Relaxed structures: Hf2CN

A uniaxial stress strained Hf2CN along [0001]. Positive strain is tensile. Indices refer to the conventional cell of the ordered crystal (R-3m). On the cubic axes of the simpler crystal in which C and N aren't told apart, [0001] is of the type <111>. The atoms and the rest of the lattice relaxed, so that the only stress is the imposed one.

Hf2CN (R-3m), -0.75% uniaxial strain along [0001], relaxed in PBEsol (VASP):
{"group": "R-3m", "cell": {"a": 3.228, "c": 31.243}, "sites": [["C", "6c", 0, 0, 0.1237], ["Hf", "3a", 0, 0, 0], ["Hf", "3b", 0, 0, 0.5], ["Hf", "6c", 0, 0, 0.2497], ["N", "6c", 0, 0, 0.3734]]}

Hf2CN (R-3m), +0.75% uniaxial strain along [0001], relaxed in PBEsol (VASP):
{"group": "R-3m", "cell": {"a": 3.217, "c": 31.715}, "sites": [["C", "6c", 0, 0, 0.1237], ["Hf", "3a", 0, 0, 0], ["Hf", "3b", 0, 0, 0.5], ["Hf", "6c", 0, 0, 0.2496], ["N", "6c", 0, 0, 0.3735]]}

Hf2CN (R-3m), +1.5% uniaxial strain along [0001], relaxed in PBEsol (VASP):
{"group": "R-3m", "cell": {"a": 3.212, "c": 31.952}, "sites": [["C", "6c", 0, 0, 0.1237], ["Hf", "3a", 0, 0, 0], ["Hf", "3b", 0, 0, 0.5], ["Hf", "6c", 0, 0, 0.2496], ["N", "6c", 0, 0, 0.3735]]}

Hf2CN (R-3m), +1.5% uniaxial strain along [0001], other dimensions held, relaxed in PBEsol (VASP):
{"group": "R-3m", "cell": {"a": 3.223, "c": 31.952}, "sites": [["C", "6c", 0, 0, 0.1237], ["Hf", "3a", 0, 0, 0], ["Hf", "3b", 0, 0, 0.5], ["Hf", "6c", 0, 0, 0.2495], ["N", "6c", 0, 0, 0.3734]]}
